Relaxed structures: Sr4SbTe3

In Sr4SbTe3, one Sb atom in 4 was replaced by Sn, Pb or Bi. All runs used one cell of 32 atoms, in which the atoms and the lattice relaxed.

Sr4SbTe3 (Pm-3m), relaxed in r2SCAN (our DFT code):
{"group": "Pm-3m", "cell": {"a": 6.712}, "sites": [["Sb", "1b", 0.5, 0.5, 0.5], ["Sr", "1a", 0, 0, 0], ["Sr", "3c", 0, 0.5, 0.5], ["Te", "3d", 0, 0, 0.5]]}

Sr4SbTe3 (Pm-3m), relaxed in PBEsol (our DFT code):
{"group": "Pm-3m", "cell": {"a": 6.607}, "sites": [["Sb", "1b", 0.5, 0.5, 0.5], ["Sr", "1a", 0, 0, 0], ["Sr", "3c", 0, 0.5, 0.5], ["Te", "3d", 0, 0, 0.5]]}

Sr4SbTe3 (Pm-3m), relaxed in BEEF-vdW (VASP):
{"group": "Pm-3m", "cell": {"a": 6.78}, "sites": [["Sb", "1b", 0.5, 0.5, 0.5], ["Sr", "1a", 0, 0, 0], ["Sr", "3c", 0, 0.5, 0.5], ["Te", "3d", 0, 0, 0.5]]}

Sr4SbTe3 (Pm-3m), relaxed in r2SCAN+rVV10 (our DFT code):
{"group": "Pm-3m", "cell": {"a": 6.671}, "sites": [["Sb", "1b", 0.5, 0.5, 0.5], ["Sr", "1a", 0, 0, 0], ["Sr", "3c", 0, 0.5, 0.5], ["Te", "3d", 0, 0, 0.5]]}

Sr4SbTe3 (Pm-3m), relaxed in HSE06 (our DFT code):
{"group": "Pm-3m", "cell": {"a": 6.699}, "sites": [["Sb", "1b", 0.5, 0.5, 0.5], ["Sr", "1a", 0, 0, 0], ["Sr", "3c", 0, 0.5, 0.5], ["Te", "3d", 0, 0, 0.5]]}

Sn substituting for Sb in Sr4SbTe3 (Pm-3m), 1 in 4, relaxed in r2SCAN (our DFT code):
{"group": "Im-3m", "cell": {"a": 13.438}, "sites": [["Sb", "6b", 0, 0, 0.5], ["Sn", "2a", 0, 0, 0], ["Sr", "8c", 0.25, 0.25, 0.25], ["Sr", "12d", 0, 0.25, 0.5], ["Sr", "12e", 0, 0, 0.2605], ["Te", "24h", 0, 0.2479, 0.2479]]}

Sn substituting for Sb in Sr4SbTe3 (Pm-3m), 1 in 4, relaxed in PBEsol (our DFT code):
{"group": "Im-3m", "cell": {"a": 13.229}, "sites": [["Sb", "6b", 0, 0, 0.5], ["Sn", "2a", 0, 0, 0], ["Sr", "8c", 0.25, 0.25, 0.25], ["Sr", "12d", 0, 0.25, 0.5], ["Sr", "12e", 0, 0, 0.2595], ["Te", "24h", 0, 0.248, 0.248]]}

Sn substituting for Sb in Sr4SbTe3 (Pm-3m), 1 in 4, relaxed in BEEF-vdW (VASP):
{"group": "Im-3m", "cell": {"a": 13.579}, "sites": [["Sb", "6b", 0, 0, 0.5], ["Sn", "2a", 0, 0, 0], ["Sr", "8c", 0.25, 0.25, 0.25], ["Sr", "12d", 0, 0.25, 0.5], ["Sr", "12e", 0, 0, 0.2611], ["Te", "24h", 0, 0.248, 0.248]]}

Sn substituting for Sb in Sr4SbTe3 (Pm-3m), 1 in 4, relaxed in r2SCAN+rVV10 (our DFT code):
{"group": "Im-3m", "cell": {"a": 13.356}, "sites": [["Sb", "6b", 0, 0, 0.5], ["Sn", "2a", 0, 0, 0], ["Sr", "8c", 0.25, 0.25, 0.25], ["Sr", "12d", 0, 0.25, 0.5], ["Sr", "12e", 0, 0, 0.2599], ["Te", "24h", 0, 0.2481, 0.2481]]}

Sn substituting for Sb in Sr4SbTe3 (Pm-3m), 1 in 4, relaxed in HSE06 (our DFT code):
{"group": "Im-3m", "cell": {"a": 13.421}, "sites": [["Sb", "6b", 0, 0, 0.5], ["Sn", "2a", 0, 0, 0], ["Sr", "8c", 0.25, 0.25, 0.25], ["Sr", "12d", 0, 0.25, 0.5], ["Sr", "12e", 0, 0, 0.2634], ["Te", "24h", 0, 0.247, 0.247]]}

Pb substituting for Sb in Sr4SbTe3 (Pm-3m), 1 in 4, relaxed in r2SCAN (our DFT code):
{"group": "Im-3m", "cell": {"a": 13.447}, "sites": [["Pb", "2a", 0, 0, 0], ["Sb", "6b", 0, 0, 0.5], ["Sr", "8c", 0.25, 0.25, 0.25], ["Sr", "12d", 0, 0.25, 0.5], ["Sr", "12e", 0, 0, 0.2631], ["Te", "24h", 0, 0.2475, 0.2475]]}

Pb substituting for Sb in Sr4SbTe3 (Pm-3m), 1 in 4, relaxed in PBEsol (our DFT code):
{"group": "Im-3m", "cell": {"a": 13.239}, "sites": [["Pb", "2a", 0, 0, 0], ["Sb", "6b", 0, 0, 0.5], ["Sr", "8c", 0.25, 0.25, 0.25], ["Sr", "12d", 0, 0.25, 0.5], ["Sr", "12e", 0, 0, 0.2618], ["Te", "24h", 0, 0.2476, 0.2476]]}

Pb substituting for Sb in Sr4SbTe3 (Pm-3m), 1 in 4, relaxed in BEEF-vdW (VASP):
{"group": "Im-3m", "cell": {"a": 13.591}, "sites": [["Pb", "2a", 0, 0, 0], ["Sb", "6b", 0, 0, 0.5], ["Sr", "8c", 0.25, 0.25, 0.25], ["Sr", "12d", 0, 0.25, 0.5], ["Sr", "12e", 0, 0, 0.2638], ["Te", "24h", 0, 0.2476, 0.2476]]}

Pb substituting for Sb in Sr4SbTe3 (Pm-3m), 1 in 4, relaxed in r2SCAN+rVV10 (our DFT code):
{"group": "Im-3m", "cell": {"a": 13.364}, "sites": [["Pb", "2a", 0, 0, 0], ["Sb", "6b", 0, 0, 0.5], ["Sr", "8c", 0.25, 0.25, 0.25], ["Sr", "12d", 0, 0.25, 0.5], ["Sr", "12e", 0, 0, 0.2622], ["Te", "24h", 0, 0.2476, 0.2476]]}

Pb substituting for Sb in Sr4SbTe3 (Pm-3m), 1 in 4, relaxed in HSE06 (our DFT code):
{"group": "Im-3m", "cell": {"a": 13.433}, "sites": [["Pb", "2a", 0, 0, 0], ["Sb", "6b", 0, 0, 0.5], ["Sr", "8c", 0.25, 0.25, 0.25], ["Sr", "12d", 0, 0.25, 0.5], ["Sr", "12e", 0, 0, 0.2658], ["Te", "24h", 0, 0.2465, 0.2465]]}

Bi substituting for Sb in Sr4SbTe3 (Pm-3m), 1 in 4, relaxed in r2SCAN (our DFT code):
{"group": "Im-3m", "cell": {"a": 13.436}, "sites": [["Bi", "2a", 0, 0, 0], ["Sb", "6b", 0, 0, 0.5], ["Sr", "8c", 0.25, 0.25, 0.25], ["Sr", "12d", 0, 0.25, 0.5], ["Sr", "12e", 0, 0, 0.2537], ["Te", "24h", 0, 0.2497, 0.2497]]}

Bi substituting for Sb in Sr4SbTe3 (Pm-3m), 1 in 4, relaxed in PBEsol (our DFT code):
{"group": "Im-3m", "cell": {"a": 13.229}, "sites": [["Bi", "2a", 0, 0, 0], ["Sb", "6b", 0, 0, 0.5], ["Sr", "8c", 0.25, 0.25, 0.25], ["Sr", "12d", 0, 0.25, 0.5], ["Sr", "12e", 0, 0, 0.2536], ["Te", "24h", 0, 0.2497, 0.2497]]}

Bi substituting for Sb in Sr4SbTe3 (Pm-3m), 1 in 4, relaxed in BEEF-vdW (VASP):
{"group": "Im-3m", "cell": {"a": 13.578}, "sites": [["Bi", "2a", 0, 0, 0], ["Sb", "6b", 0, 0, 0.5], ["Sr", "8c", 0.25, 0.25, 0.25], ["Sr", "12d", 0, 0.25, 0.5], ["Sr", "12e", 0, 0, 0.2545], ["Te", "24h", 0, 0.2497, 0.2497]]}

Bi substituting for Sb in Sr4SbTe3 (Pm-3m), 1 in 4, relaxed in r2SCAN+rVV10 (our DFT code):
{"group": "Im-3m", "cell": {"a": 13.354}, "sites": [["Bi", "2a", 0, 0, 0], ["Sb", "6b", 0, 0, 0.5], ["Sr", "8c", 0.25, 0.25, 0.25], ["Sr", "12d", 0, 0.25, 0.5], ["Sr", "12e", 0, 0, 0.2535], ["Te", "24h", 0, 0.2497, 0.2497]]}

Bi substituting for Sb in Sr4SbTe3 (Pm-3m), 1 in 4, relaxed in HSE06 (our DFT code):
{"group": "Im-3m", "cell": {"a": 13.413}, "sites": [["Bi", "2a", 0, 0, 0], ["Sb", "6b", 0, 0, 0.5], ["Sr", "8c", 0.25, 0.25, 0.25], ["Sr", "12d", 0, 0.25, 0.5], ["Sr", "12e", 0, 0, 0.2543], ["Te", "24h", 0, 0.2495, 0.2495]]}
